Computed properties of CoPdNi2Si4 (Pm)

The starting structure is that of NiSi (Pnma), with 1/4 of the Ni replaced by Co and 1/4 of the Ni replaced by Pd in one ordered arrangement.

How was it computed?
Structure relaxed by r2SCAN in the program VASP. Also run on that structure: the hybrid HSE06 (VASP). Relaxed separately: PBEsol (VASP) and the machine-learned potential SevenNet-0.

Computing times, on virtual CPUs of a shared AMD EPYC server
Method | k-points | One run
r2SCAN (VASP) | 8×12×7 | not given
r2SCAN (GPAW) | 8×12×7 | 6.8 min on 8 CPUs
PBEsol (VASP) | 8×12×7 | not given
mBEEF (VASP) | 8×12×7 | not given
revTPSS (VASP) | 8×12×7 | not given
HSE06 (VASP) | 8×12×6 | not given
SevenNet-0 | n/a | under 1 s on 1 CPU
One run is the wall time to compute the 8-atom cell from scratch, at fixed geometry with those k-points, plus any analysis of its bands, orbitals and charges, which differs between methods. HSE06 (VASP) takes its exact exchange from every second k-point along each axis.

The properties listed below are for a state with no moment on Co or Ni. HSE06 tends to make a metal's bands too wide and its moments too large, so a GGA is often nearer to measurement. The density of states is a broadened average over interpolated bands, and can be 20% or more from the value at the Fermi level itself. The k-mesh alone can make changes of about 3% in the density of states, so its trend here is hardly resolved.

Where are the atoms?
data_CoPdNi2Si4
_symmetry_space_group_name_H-M 'Pm'
_symmetry_Int_Tables_number 6
_cell_length_a 5.293
_cell_length_b 3.256
_cell_length_c 5.807
_cell_angle_alpha 90
_cell_angle_beta 90.39
_cell_angle_gamma 90
loop_
_atom_site_label
_atom_site_fract_x
_atom_site_fract_y
_atom_site_fract_z
Si1 0.8 0.5 0.4354
Si2 0.1902 0 0.5809
Si3 0.3397 0.5 0.0728
Si4 0.6711 0 0.9191
Co1 0.5052 0 0.3117
Ni1 0.49 0.5 0.6936
Ni2 0.9978 0.5 0.7998
Pd1 0.0061 0 0.1868

What does the calculation predict?
Method | Formation energy (eV/atom) | Bulk modulus (GPa) | Density of states within 0.4 eV of E_F (states/eV per atom)
r2SCAN | −0.460 | n/a | 0.27
PBEsol | −0.601 | n/a | 0.29
SevenNet-0 | −0.525 | 160 | n/a
HSE06 | n/a | n/a | 0.18

What is known of its stability?
At 0 K, SevenNet-0 finds no imaginary vibration in a supercell of 32 atoms.